SnGeS3 (P-31m)

SnGeS3 was modelled from SnGeTe3 (P-31m) by replacing Te by S.

How was it computed?
VASP relaxed the cell in r2SCAN+rVV10, with PBE PAW potentials (S, Ge_d, Sn_d), a 500 eV cutoff, Gaussian smearing of 0.1 eV. That geometry also served for the hybrid HSE06 (VASP). A copy was also relaxed with rVV10 (Quantum ESPRESSO).

Computing times, on virtual CPUs of a shared Intel Xeon server
Method | k-points | One run
r2SCAN+rVV10 (VASP) | 5×5×4 | not given
rVV10 (Quantum ESPRESSO) | 5×5×4 | 1.9 min on 2 CPUs
MS2 (GPAW) | 5×5×4 | not given
rMS-RPBEl (VASP) | 5×5×4 | not given
HSE06 (VASP) | 6×6×6 | not given
One run is the wall time to compute the 10-atom cell from scratch, at fixed geometry with those k-points, plus any analysis of its bands, orbitals and charges, which differs between methods. HSE06 (VASP) takes its exact exchange from every second k-point along each axis.

A machine-learned potential finds that this structure, once disturbed, distorts and gains at least 5 meV per atom. The formation energy's elemental references include the S8 molecule. HSE06 tends to make a metal's bands too wide and its moments too large, so a GGA is often nearer to measurement. The density of states is a broadened average over interpolated bands, and can be 20% or more from the value at the Fermi level itself.

Where are the atoms?
data_SnGeS3
_symmetry_space_group_name_H-M 'P-31m'
_symmetry_Int_Tables_number 162
_cell_length_a 6.387
_cell_length_b 6.387
_cell_length_c 6.494
_cell_angle_alpha 90
_cell_angle_beta 90
_cell_angle_gamma 120
loop_
_atom_site_label
_atom_site_fract_x
_atom_site_fract_y
_atom_site_fract_z
Ge1 0 0 0.1825
Sn1 0.3333 0.6667 0
S1 0 0.335 0.2737

What does the calculation predict?
Formation energy (eV/atom): r2SCAN+rVV10 gives −0.407, rVV10 gives −0.419
Volume per atom (Å³): r2SCAN+rVV10 gives 22.95, rVV10 gives 23.68
Bulk modulus (GPa): r2SCAN+rVV10 gives 33
Density of states at E_F (states/eV per atom): r2SCAN+rVV10 gives 0.43, HSE06 gives 0.31, rVV10 gives 0.49

It has no band gap in r2SCAN+rVV10, and the states at the Fermi level are mainly S p and Sn s. It has none in HSE06 either.

What is known of its stability?
At 0 K, rev-vdW-DF2 in the program VASP finds it unstable, with imaginary vibration at the zone centre (down to 43i cm⁻¹).